Relaxed structures: CdTe

Biaxial strain was applied to CdTe in the (0001) plane. Positive strain is tensile. The atoms and the rest of the lattice relaxed, so that the only stress is the imposed one.

CdTe (P63mc), -1% biaxial strain in the (0001) plane, relaxed in PBEsol (VASP):
{"group": "P6_3mc", "cell": {"a": 4.539, "c": 7.58}, "sites": [["Cd", "2b", "1/3", "2/3", 0.0031], ["Te", "2b", "1/3", "2/3", 0.3739]]}

CdTe (P63mc), -0.5% biaxial strain in the (0001) plane, relaxed in PBEsol (VASP):
{"group": "P6_3mc", "cell": {"a": 4.562, "c": 7.549}, "sites": [["Cd", "2b", "1/3", "2/3", 0.0022], ["Te", "2b", "1/3", "2/3", 0.3748]]}

CdTe (P63mc), +0.5% biaxial strain in the (0001) plane, relaxed in PBEsol (VASP):
{"group": "P6_3mc", "cell": {"a": 4.608, "c": 7.491}, "sites": [["Cd", "2b", "1/3", "2/3", 0.0004], ["Te", "2b", "1/3", "2/3", 0.3766]]}

CdTe (P63mc), +1% biaxial strain in the (0001) plane, relaxed in PBEsol (VASP):
{"group": "P6_3mc", "cell": {"a": 4.631, "c": 7.462}, "sites": [["Cd", "2b", "1/3", "2/3", 0.9995], ["Te", "2b", "1/3", "2/3", 0.3775]]}

CdTe (P63mc), +1% biaxial strain in the (0001) plane, other dimensions held, relaxed in PBEsol (VASP):
{"group": "P6_3mc", "cell": {"a": 4.631, "c": 7.519}, "sites": [["Cd", "2b", "1/3", "2/3", 0.0003], ["Te", "2b", "1/3", "2/3", 0.3767]]}
